Trigonal MgLaNi2As2 from first principles

The starting structure is a calculated one from the Alexandria database (agm004753375).

Method
Structure relaxed by r2SCAN in our DFT code. Relaxed separately: the hybrid HSE06 (our DFT code).

Computing times, on virtual CPUs of a shared AMD EPYC server
Method | k-points | One run
r2SCAN (our DFT code) | 10×10×5 | 40 s on 1 CPU
r2SCAN+rVV10 (VASP) | 10×10×5 | not given
MS0 (VASP) | 10×10×5 | not given
HISS (our DFT code) | 8×8×4 | 45 s on 4 CPUs
HSE06 (our DFT code) | 8×8×4 | 45 s on 4 CPUs
PBEsol+DMFT (w2dynamics) | 12×12×6 | not given
One run is the wall time to compute the 6-atom cell from scratch, at fixed geometry with those k-points, plus any analysis of its bands, orbitals and charges, which differs between methods. DMFT's k-points and times are for primitive cells, which can have fewer atoms, and one run covers its bands and all the iterations of its loop.

The properties listed below are for a state with no moment on Ni. The plasma energy is the unscreened one, from the bands' slopes on the Fermi surface, which was sampled on a fine grid of its own, and not on the k-mesh. It is not the plasmon's energy, which is shifted by transitions between bands. Among metals that have been measured, Drude fits to optical data mostly come within 10% of such values for simple and noble metals. They are up to about 40% lower for transition metals and their compounds, and lower still for strongly correlated ones. The mean over directions is a root mean square. The resistivity is only the part that phonons cause in a perfect, ordered crystal, by the Boltzmann equation with harmonic phonons and no thermal expansion. In tests, half of 74 compounds measured 1.1 to 2 times r2SCAN's value, or 1.2 to 2.1 times PBEsol's, in part from their defects. A quarter measured more, carbides often several times as much, and a few about a third less than was computed. The mean over directions is the inverse of the mean conductivity, and is near a polycrystal's value. HSE06 tends to make a metal's bands too wide and its moments too large, so a GGA is often nearer to measurement.

Structure
The crystal is trigonal (P-3m1). Its primitive cell in extended XYZ format, in Å:
6
Lattice="4.1251 0 0 -2.0625 3.5724 0 0 0 7.0532" pbc="T T T"
Mg 0 0 3.527
Ni 0 2.382 2.349
Ni 2.063 1.191 4.704
As 0 2.382 5.06
As 2.063 1.191 1.993
La 0 0 0

Properties
Property | r2SCAN | HSE06
Formation energy (eV/atom) | −0.857 | −0.923
Volume per atom (Å³) | 17.32 | 17.17
Resistivity from phonons at 300 K (mean over directions), in μΩ cm | 46.9 | n/a
Drude plasma energy (mean over directions), in eV | 3.80 | n/a

It has no band gap in r2SCAN. It has none in HISS or HSE06 either. BLYP in the program VASP disagrees on the volume per atom, giving 18.97 Å³. Dynamical mean-field theory (PBEsol+DMFT in w2dynamics; U = 8.5 eV and J = 0.93 eV on Ni d; a static U of 2 eV on As p; no 4f states) describes the paramagnet at 600 K. Such results depend on U and J, and some true Mott insulators stay metals. The paramagnet is a Fermi liquid. It has a mass enhancement of 1.3 and no large unscreened d moment.

Stability
At 0 K, r2SCAN finds no imaginary vibration in a supercell of 192 atoms, though the machine-learned potential SevenNet-0 finds it unstable, with imaginary vibration in a supercell of 24 atoms (down to 46i cm⁻¹).